Monoclinic Sb2AsTeSe from first principles

Sb2AsTeSe was built from Sb2AsS2 (C2/m) by replacing S by Te, then replacing 50% of the Te by Se in an ordered pattern.

Method
We optimised the atoms and lattice with plane-wave r2SCAN+D3(BJ) in VASP, keeping the symmetry. We then ran the hybrid HSE06+D3(BJ) (VASP) and vdW-DF2 (VASP) on the result. For comparison we relaxed it with rev-vdW-DF2 (VASP).

Computing times, on virtual CPUs of a shared Intel Xeon server
Method | k-points | One run
r2SCAN+D3(BJ) (VASP) | 8×8×3 | not given
r2SCAN+D3(BJ) (GPAW) | 8×8×3 | 10 min on 8 CPUs
rev-vdW-DF2 (VASP) | 8×8×3 | not given
vdW-DF2 (VASP) | 8×8×3 | not given
r2SCAN (VASP) | 8×8×3 | not given
HSE06+D3(BJ) (VASP) | 8×8×4 | not given
One run is the wall time to compute the 10-atom cell from scratch, at fixed geometry with those k-points, plus any analysis of its bands, orbitals and charges, which differs between methods. HSE06+D3(BJ) (VASP) takes its exact exchange from every second k-point along each axis.

HSE06+D3(BJ) tends to make a metal's bands too wide and its moments too large, so a GGA is often nearer to measurement. vdW-DF2 is the second nonlocal van der Waals functional, made for molecules. The density of states is a broadened average over interpolated bands, and can be 20% or more from the value at the Fermi level itself.

Properties
Property | Method and value
Formation energy (eV/atom) | r2SCAN+D3(BJ) gives −0.108, rev-vdW-DF2 gives −0.097
Volume per atom (Å³) | r2SCAN+D3(BJ) gives 28.46, rev-vdW-DF2 gives 28.08
Density of states within 0.4 eV of E_F (states/eV per atom) | r2SCAN+D3(BJ) gives 0.15, HSE06+D3(BJ) gives 0.09, rev-vdW-DF2 gives 0.25, vdW-DF2 gives 0.19

It has no band gap in r2SCAN+D3(BJ). It has none in HSE06+D3(BJ) either.

Stability
Its r2SCAN+D3(BJ) energy of mixing from Sb2AsTe2 and Sb2AsSe2 in the C2/m structure is +16 meV/atom.

Structure
{"space_group": "C2/m (No. 12)", "abc_angstrom": [11.572, 4.093, 13.139], "angles": [90, 113.86, 90], "sites": [["Se", "4i", 0.4816, 0, 0.2758], ["Te", "4i", 0.6652, 0, 0.0845], ["As", "4i", 0.1091, 0, 0.5081], ["Sb", "4i", 0.2975, 0, 0.3438], ["Sb", "4i", 0.0819, 0, 0.8892]]}